Relaxed structures: BaSr2O3

A uniaxial stress strained BaSr2O3 along [0001]. Positive strain is tensile. Indices refer to the conventional cell of the ordered crystal (P-3m1). On the cubic axes of the simpler crystal in which Sr and Ba aren't told apart, [0001] is of the type <111>. The atoms and the rest of the lattice relaxed, so that the only stress is the imposed one.

BaSr2O3 (P-3m1), relaxed in RPBE (SIESTA):
{"group": "P-3m1", "cell": {"a": 3.81, "c": 9.363}, "sites": [["Ba", "1a", 0, 0, 0], ["O", "1b", 0, 0, 0.5], ["O", "2d", "1/3", "2/3", 0.8205], ["Sr", "2d", "1/3", "2/3", 0.3397]]}

BaSr2O3 (P-3m1), -1% uniaxial strain along [0001], relaxed in PBEsol (VASP):
{"group": "P-3m1", "cell": {"a": 3.717, "c": 9.04}, "sites": [["Ba", "1a", 0, 0, 0], ["O", "1b", 0, 0, 0.5], ["O", "2d", "1/3", "2/3", 0.8199], ["Sr", "2d", "1/3", "2/3", 0.3401]]}

BaSr2O3 (P-3m1), -1% uniaxial strain along [0001], relaxed in RPBE (SIESTA):
{"group": "P-3m1", "cell": {"a": 3.819, "c": 9.271}, "sites": [["Ba", "1a", 0, 0, 0], ["O", "1b", 0, 0, 0.5], ["O", "2d", "1/3", "2/3", 0.8204], ["Sr", "2d", "1/3", "2/3", 0.3398]]}

BaSr2O3 (P-3m1), -2% uniaxial strain along [0001], relaxed in PBEsol (VASP):
{"group": "P-3m1", "cell": {"a": 3.728, "c": 8.948}, "sites": [["Ba", "1a", 0, 0, 0], ["O", "1b", 0, 0, 0.5], ["O", "2d", "1/3", "2/3", 0.8198], ["Sr", "2d", "1/3", "2/3", 0.3401]]}

BaSr2O3 (P-3m1), -2% uniaxial strain along [0001], relaxed in RPBE (SIESTA):
{"group": "P-3m1", "cell": {"a": 3.828, "c": 9.177}, "sites": [["Ba", "1a", 0, 0, 0], ["O", "1b", 0, 0, 0.5], ["O", "2d", "1/3", "2/3", 0.8203], ["Sr", "2d", "1/3", "2/3", 0.3399]]}

BaSr2O3 (P-3m1), -3% uniaxial strain along [0001], relaxed in PBEsol (VASP):
{"group": "P-3m1", "cell": {"a": 3.74, "c": 8.857}, "sites": [["Ba", "1a", 0, 0, 0], ["O", "1b", 0, 0, 0.5], ["O", "2d", "1/3", "2/3", 0.8197], ["Sr", "2d", "1/3", "2/3", 0.3402]]}

BaSr2O3 (P-3m1), -3% uniaxial strain along [0001], relaxed in r2SCAN (VASP):
{"group": "P-3m1", "cell": {"a": 3.768, "c": 8.928}, "sites": [["Ba", "1a", 0, 0, 0], ["O", "1b", 0, 0, 0.5], ["O", "2d", "1/3", "2/3", 0.819], ["Sr", "2d", "1/3", "2/3", 0.3405]]}

BaSr2O3 (P-3m1), -3% uniaxial strain along [0001], relaxed in RPBE (SIESTA):
{"group": "P-3m1", "cell": {"a": 3.838, "c": 9.083}, "sites": [["Ba", "1a", 0, 0, 0], ["O", "1b", 0, 0, 0.5], ["O", "2d", "1/3", "2/3", 0.8202], ["Sr", "2d", "1/3", "2/3", 0.34]]}

BaSr2O3 (P-3m1), -3% uniaxial strain along [0001], other dimensions held, relaxed in PBEsol (VASP):
{"group": "P-3m1", "cell": {"a": 3.707, "c": 8.857}, "sites": [["Ba", "1a", 0, 0, 0], ["O", "1b", 0, 0, 0.5], ["O", "2d", "1/3", "2/3", 0.8193], ["Sr", "2d", "1/3", "2/3", 0.3403]]}

BaSr2O3 (P-3m1), -3% uniaxial strain along [0001], other dimensions held, relaxed in RPBE (SIESTA):
{"group": "P-3m1", "cell": {"a": 3.811, "c": 9.083}, "sites": [["Ba", "1a", 0, 0, 0], ["O", "1b", 0, 0, 0.5], ["O", "2d", "1/3", "2/3", 0.8199], ["Sr", "2d", "1/3", "2/3", 0.3401]]}
